Relaxed structures: BaMnSb2

A uniaxial stress strained BaMnSb2 along [110]. Positive strain is tensile. The atoms and the rest of the lattice relaxed, so that the only stress is the imposed one.

BaMnSb2 (I4/mmm), spin-polarized, unstable to distortion according to a learned potential, relaxed in r2SCAN (VASP):
{"group": "I4/mmm", "cell": {"a": 4.477, "c": 24.746}, "sites": [["Ba", "4e", 0, 0, 0.1126], ["Mn", "4d", 0, 0.5, 0.25], ["Sb", "4c", 0, 0.5, 0], ["Sb", "4e", 0, 0, 0.3159]]}

BaMnSb2 (I4/mmm), -1.5% uniaxial strain along [110], spin-polarized, relaxed in r2SCAN (VASP):
{"group": "Fmmm", "cell": {"a": 6.236, "b": 6.354, "c": 24.865}, "sites": [["Ba", "8i", 0, 0, 0.1123], ["Mn", "8f", 0.25, 0.25, 0.25], ["Sb", "8e", 0.25, 0.25, 0], ["Sb", "8i", 0, 0, 0.316]]}

BaMnSb2 (I4/mmm), -1.5% uniaxial strain along [110], spin-polarized, relaxed in PBEsol (VASP):
{"group": "Fmmm", "cell": {"a": 6.099, "b": 6.204, "c": 24.146}, "sites": [["Ba", "8i", 0, 0, 0.1145], ["Mn", "8f", 0.25, 0.25, 0.25], ["Sb", "8e", 0.25, 0.25, 0], ["Sb", "8i", 0, 0, 0.3148]]}

BaMnSb2 (I4/mmm), -0.75% uniaxial strain along [110], spin-polarized, relaxed in r2SCAN (VASP):
{"group": "Fmmm", "cell": {"a": 6.284, "b": 6.344, "c": 24.803}, "sites": [["Ba", "8i", 0, 0, 0.1124], ["Mn", "8f", 0.25, 0.25, 0.25], ["Sb", "8e", 0.25, 0.25, 0], ["Sb", "8i", 0, 0, 0.3159]]}

BaMnSb2 (I4/mmm), -0.75% uniaxial strain along [110], spin-polarized, relaxed in PBEsol (VASP):
{"group": "Fmmm", "cell": {"a": 6.145, "b": 6.197, "c": 24.07}, "sites": [["Ba", "8i", 0, 0, 0.1147], ["Mn", "8f", 0.25, 0.25, 0.25], ["Sb", "8e", 0.25, 0.25, 0], ["Sb", "8i", 0, 0, 0.3148]]}

BaMnSb2 (I4/mmm), +0.75% uniaxial strain along [110], spin-polarized, relaxed in r2SCAN (VASP):
{"group": "Fmmm", "cell": {"a": 6.32, "b": 6.379, "c": 24.695}, "sites": [["Ba", "8i", 0, 0, 0.1127], ["Mn", "8f", 0.25, 0.25, 0.25], ["Sb", "8e", 0.25, 0.25, 0], ["Sb", "8i", 0, 0, 0.3158]]}

BaMnSb2 (I4/mmm), +0.75% uniaxial strain along [110], spin-polarized, relaxed in PBEsol (VASP):
{"group": "Fmmm", "cell": {"a": 6.186, "b": 6.238, "c": 23.923}, "sites": [["Ba", "8i", 0, 0, 0.1151], ["Mn", "8f", 0.25, 0.25, 0.25], ["Sb", "8e", 0.25, 0.25, 0], ["Sb", "8i", 0, 0, 0.3147]]}

BaMnSb2 (I4/mmm), +1.5% uniaxial strain along [110], spin-polarized, relaxed in r2SCAN (VASP):
{"group": "Fmmm", "cell": {"a": 6.31, "b": 6.426, "c": 24.657}, "sites": [["Ba", "8i", 0, 0, 0.1129], ["Mn", "8f", 0.25, 0.25, 0.25], ["Sb", "8e", 0.25, 0.25, 0], ["Sb", "8i", 0, 0, 0.3157]]}

BaMnSb2 (I4/mmm), +1.5% uniaxial strain along [110], spin-polarized, relaxed in PBEsol (VASP):
{"group": "Fmmm", "cell": {"a": 6.18, "b": 6.284, "c": 23.851}, "sites": [["Ba", "8i", 0, 0, 0.1153], ["Mn", "8f", 0.25, 0.25, 0.25], ["Sb", "8e", 0.25, 0.25, 0], ["Sb", "8i", 0, 0, 0.3146]]}

BaMnSb2 (I4/mmm), +1.5% uniaxial strain along [110], other dimensions held, spin-polarized, relaxed in r2SCAN (VASP):
{"group": "Fmmm", "cell": {"a": 6.331, "b": 6.426, "c": 24.748}, "sites": [["Ba", "8i", 0, 0, 0.1127], ["Mn", "8f", 0.25, 0.25, 0.25], ["Sb", "8e", 0.25, 0.25, 0], ["Sb", "8i", 0, 0, 0.3155]]}

BaMnSb2 (I4/mmm), +1.5% uniaxial strain along [110], other dimensions held, spin-polarized, relaxed in PBEsol (VASP):
{"group": "Fmmm", "cell": {"a": 6.191, "b": 6.284, "c": 23.998}, "sites": [["Ba", "8i", 0, 0, 0.1151], ["Mn", "8f", 0.25, 0.25, 0.25], ["Sb", "8e", 0.25, 0.25, 0], ["Sb", "8i", 0, 0, 0.3144]]}
